Relaxed structures: Ag3Te6BrCl2

Hydrostatic pressure was applied to Ag3Te6BrCl2. The atoms and the lattice relaxed at each pressure.

Ag3Te6BrCl2 (P1), at 1.5 GPa, relaxed in PBEsol:
12
Lattice="-1.036 -4.0744 4.5613 4.3529 1.5536 4.1156 -6.4636 6.683 0.2055" pbc="T T T"
Te -5.681 4.785 1.964
Te -2.178 2.185 2.793
Te -2.495 6.31 2.796
Ag -1.514 0.179 4.509
Br 1.477 1.244 4.48
Ag -1.881 4.251 4.469
Ag -0.941 -3.931 4.649
Cl -4.637 3.945 4.898
Cl -4.304 -0.001 4.958
Te -0.705 -1.777 6.238
Te -1.06 2.262 6.156
Te 2.62 -0.4 7.045

Ag3Te6BrCl2 (P1), at 1.5 GPa, relaxed in HSE06:
12
Lattice="-1.0234 -4.2179 4.5121 4.461 1.568 4.0718 -6.7082 6.9945 0.1981" pbc="T T T"
Te -5.956 5.056 1.953
Te -2.185 2.325 2.813
Te -2.553 6.618 2.811
Br 1.491 1.248 4.362
Ag -1.612 0.212 4.509
Ag -1.965 4.46 4.45
Ag -0.887 -4.018 4.62
Cl -4.804 3.985 4.714
Cl -4.433 -0.097 4.794
Te -1.164 2.374 6.102
Te -0.75 -1.82 6.214
Te 2.763 -0.396 6.994

Ag3Te6BrCl2 (P1), at 3 GPa, relaxed in PBEsol:
12
Lattice="-0.8387 -4.0436 4.544 4.2685 1.038 3.8097 -7.099 6.9859 0.0815" pbc="T T T"
Te -6.274 5.375 1.968
Te -3.04 6.13 2.472
Te -2.412 2.083 2.636
Br 1.339 0.756 4.168
Ag -2.205 4.249 4.206
Ag -1.708 0.18 4.408
Cl -5.062 3.648 4.432
Ag -0.722 -3.757 4.655
Cl -4.464 -0.241 4.71
Te -1.381 2.362 5.938
Te -0.722 -1.575 6.211
Te 2.564 -0.963 6.66

Ag3Te6BrCl2 (P1), at 3 GPa, relaxed in HSE06:
12
Lattice="-0.5212 -4.0955 4.7009 4.4803 0.7113 3.9761 -7.7848 7.3972 -0.2522" pbc="T T T"
Cl -3.97 4.026 0.07
Te -6.9 5.906 1.619
Te -3.362 6.092 2.384
Te -2.447 1.953 2.69
Ag -2.431 4.287 4.141
Cl -5.376 3.835 4.238
Br 1.459 0.589 4.269
Ag -1.659 0.123 4.485
Ag -0.421 -3.756 4.775
Te -1.505 2.48 5.899
Te -0.577 -1.51 6.333
Te 2.974 -1.411 6.904

Ag3Te6BrCl2 (P1), at 6 GPa, relaxed in PBEsol:
12
Lattice="-0.8099 -3.996 4.4668 4.1932 0.9836 3.7158 -7.056 6.9424 0.0774" pbc="T T T"
Te -6.217 5.364 1.953
Te -3.074 6.042 2.389
Te -2.42 2.039 2.554
Br 1.305 0.722 4.073
Ag -2.225 4.193 4.112
Ag -1.7 0.173 4.32
Cl -5.027 3.616 4.339
Ag -0.693 -3.708 4.577
Cl -4.423 -0.207 4.636
Te -1.372 2.346 5.834
Te -0.688 -1.536 6.118
Te 2.491 -1.015 6.495

Ag3Te6BrCl2 (P1), at 6 GPa, relaxed in HSE06:
12
Lattice="-0.716 -4.0364 4.5197 4.3265 0.9451 3.8288 -7.2623 7.0782 -0.0486" pbc="T T T"
Te -6.419 5.511 1.816
Te -3.105 6.101 2.398
Te -2.391 2.039 2.598
Br 1.391 0.709 4.147
Ag -2.243 4.248 4.121
Cl -5.098 3.693 4.289
Ag -1.658 0.168 4.361
Ag -0.606 -3.734 4.622
Cl -4.429 -0.18 4.638
Te -1.381 2.396 5.843
Te -0.64 -1.537 6.161
Te 2.703 -1.082 6.648
